Tetragonal Pt8Al from first principles

The starting structure is a calculated one from the Open Quantum Materials Database.

Method
We optimised the atoms and lattice with plane-wave r2SCAN in our DFT code, keeping the symmetry. We then ran the hybrid HSE06 (our DFT code) on the result. For comparison we relaxed it with PBEsol (our DFT code) and the machine-learned potential PET-OMat-S.

Computing times, on virtual CPUs of a shared AMD EPYC server
Method | k-points | One run
r2SCAN (our DFT code) | 8×8×8 | 51 s on 1 CPU
r2SCAN (VASP) | 8×8×8 | not given
PBEsol (our DFT code) | 8×8×8 | 36 s on 1 CPU
r2SCAN+SOC (our DFT code) | 8×8×8 | 90 s on 2 CPUs
HSE06 (our DFT code) | 8×8×8 | 64 s on 12 CPUs
HSEsol (our DFT code) | 8×8×8 | 53 s on 12 CPUs
PET-OMat-S | n/a | under 1 s on 1 CPU
One run is the wall time to compute the 9-atom cell from scratch, at fixed geometry with those k-points, plus any analysis of its bands, orbitals and charges, which differs between methods.

HSE06 tends to make a metal's bands too wide and its moments too large, so a GGA is often nearer to measurement. The density of states is a broadened average over interpolated bands, and can be 20% or more from the value at the Fermi level itself.

Structure
The crystal is tetragonal (I4/mmm). Its primitive cell in extended XYZ format, in Å:
9
Lattice="-4.1583 4.1583 1.9558 4.1583 -4.1583 1.9558 4.1583 4.1583 -1.9558" pbc="T T T"
Al 0 0 0
Pt 2.807 2.807 0
Pt 1.351 1.351 1.956
Pt 1.351 -1.351 1.956
Pt -1.351 1.351 1.956
Pt 2.734 0 0
Pt 5.582 0 0
Pt 0 2.734 0
Pt 0 5.582 0

Stability
At 0 K, PBEsol finds no imaginary vibration at the zone centre.

Properties
Property | Method and value
Formation energy (eV/atom) | r2SCAN gives −0.342, PBEsol gives −0.326, PET-OMat-S gives −0.323
Volume per atom (Å³) | r2SCAN gives 15.03, PBEsol gives 14.81, PET-OMat-S gives 15.35
Bulk modulus (GPa) | PBEsol gives 273, PET-OMat-S gives 231
Density of states at E_F (states/eV per atom) | r2SCAN gives 0.86, HSE06 gives 0.69, PBEsol gives 0.89
Shear modulus (GPa) | PBEsol gives 86, PET-OMat-S gives 55
Debye temperature from elasticity (K) | PBEsol gives 285, PET-OMat-S gives 230

It has no band gap in r2SCAN, and the states at the Fermi level are mainly Pt d. It has none in HSE06 or HSEsol either.